Computed properties of FeSb2O6 (P-31c)

This crystal was modelled from CoSb2O6 (P-31m) by replacing Co by Fe, then rearranging the Fe and Sb atoms into a pattern of space group P-31c.

Structure relaxed by r2SCAN in the program VASP. Relaxed separately: PBEsol (VASP) and the machine-learned potential MACE-MPA-0.

Computing times, on virtual CPUs of a shared Intel Xeon server
Method | k-points | One run
r2SCAN (VASP) | 7×7×4 | not given
r2SCAN (GPAW) | 7×7×4 | 15 min on 8 CPUs
PBEsol (VASP) | 7×7×4 | not given
rMGGAC (VASP) | 7×7×4 | not given
MACE-MPA-0 | n/a | under 1 s on 1 CPU
One run is the wall time to compute the 18-atom cell from scratch, at fixed geometry with those k-points, plus any analysis of its bands, orbitals and charges, which differs between methods.

r2SCAN often misses the gap of magnetic compounds like this one. The density of states is a broadened average over interpolated bands, and can be 20% or more from the value at the Fermi level itself. Bulk FeSb2O6 (P-31c order) was computed with parallel spins. At its relaxed geometry under PBEsol, one antiparallel start ends about 30 meV per magnetic atom higher, and no other order was tried.

Trigonal, P-31c (No. 163), with a = 5.127 Å, c = 8.951 Å
O 12i (0.3397, 0.0068, 0.128)
Sb 2b (0, 0, 0), 2d (2/3, 1/3, 1/4)
Fe 2c (1/3, 2/3, 1/4)

At 0 K, MACE-MPA-0 finds no imaginary vibration in a supercell of 72 atoms.

Property | Method and value
Formation energy (eV/atom) | r2SCAN gives −1.522, PBEsol gives −1.363
Spin moment per atom (μB) | r2SCAN gives 0.47, PBEsol gives 0.46
Volume per atom (Å³) | r2SCAN gives 11.32, PBEsol gives 11.43, MACE-MPA-0 gives 11.69
Bulk modulus (GPa) | MACE-MPA-0 gives 167
Density of states within 0.4 eV of E_F (states/eV per atom) | r2SCAN gives 0.28, PBEsol gives 0.31

It has no band gap in r2SCAN, and the states at the Fermi level are mainly Fe d. The hybrid HSE06 in the program VASP has no result, as it failed a test of convergence. PBEsol+DMFT in the program w2dynamics has no result, as it moved more charge than its fixed density allows.